Relaxed structures: CoSe2

The outermost plane of Se on both faces of a (001) film of CoSe2 was replaced by S or Te. The film has 24 atoms in its cell. They relaxed, at the in-plane lattice that an earlier step gave it.

A (001) film of CoSe2, about 10 Å thick, relaxed in PBEsol:
24
Lattice="6.755 0 0 0 6.755 0 0 0 20.2764" pbc="T T F"
Se 1.565 0 6.542
Se 5.19 0 6.542
Se 1.427 3.377 6.746
Se 5.327 3.377 6.746
Co 0 1.641 7.094
Co 0 5.114 7.094
Co 1.596 0 8.905
Co 5.159 0 8.905
Se 3.377 1.537 8.981
Se 3.377 5.218 8.981
Se 0 1.625 9.289
Se 0 5.13 9.289
Se 1.752 3.377 10.988
Se 5.003 3.377 10.988
Se 1.84 0 11.295
Se 4.915 0 11.295
Co 3.377 1.782 11.371
Co 3.377 4.973 11.371
Co 1.737 3.377 13.183
Co 5.018 3.377 13.183
Se 0 1.95 13.531
Se 0 4.805 13.531
Se 3.377 1.813 13.735
Se 3.377 4.942 13.735

A (001) film of CoSe2, about 10 Å thick, with S for the outermost Se, spin-polarized, relaxed in PBEsol:
24
Lattice="6.755 0 0 0 6.755 0 0 0 20.197" pbc="T T F"
Se 1.229 3.377 6.298
Se 5.526 3.377 6.298
S 1.572 0 6.641
S 5.183 0 6.641
Co 0 1.497 6.931
Co 0 5.258 6.931
Co 1.597 0 8.875
Co 5.158 0 8.875
Se 3.377 1.547 8.959
Se 3.377 5.208 8.959
Se 0 1.674 9.151
Se 0 5.081 9.151
Se 1.703 3.377 11.046
Se 5.052 3.377 11.046
Se 1.83 0 11.238
Se 4.925 0 11.238
Co 3.377 1.781 11.322
Co 3.377 4.974 11.322
Co 1.88 3.377 13.266
Co 4.875 3.377 13.266
S 3.377 1.806 13.556
S 3.377 4.949 13.556
Se 0 2.148 13.899
Se 0 4.607 13.899

A (001) film of CoSe2, about 10 Å thick, with Te for the outermost Se, relaxed in PBEsol:
24
Lattice="6.755 0 0 0 6.755 0 0 0 20.197" pbc="T T F"
Se 1.779 3.377 6.236
Se 4.976 3.377 6.236
Te 1.529 0 6.366
Te 5.226 0 6.366
Co 0 2.077 6.634
Co 0 4.678 6.634
Co 1.618 0 8.894
Co 5.137 0 8.894
Se 0 1.639 8.866
Se 0 5.116 8.866
Se 3.377 1.572 8.979
Se 3.377 5.183 8.979
Se 1.805 0 11.218
Se 4.95 0 11.218
Co 3.377 1.76 11.303
Se 1.739 3.377 11.331
Se 5.016 3.377 11.331
Co 3.377 4.995 11.303
Co 1.3 3.377 13.563
Co 5.455 3.377 13.563
Te 3.377 1.849 13.831
Te 3.377 4.906 13.831
Se 0 1.599 13.961
Se 0 5.156 13.961
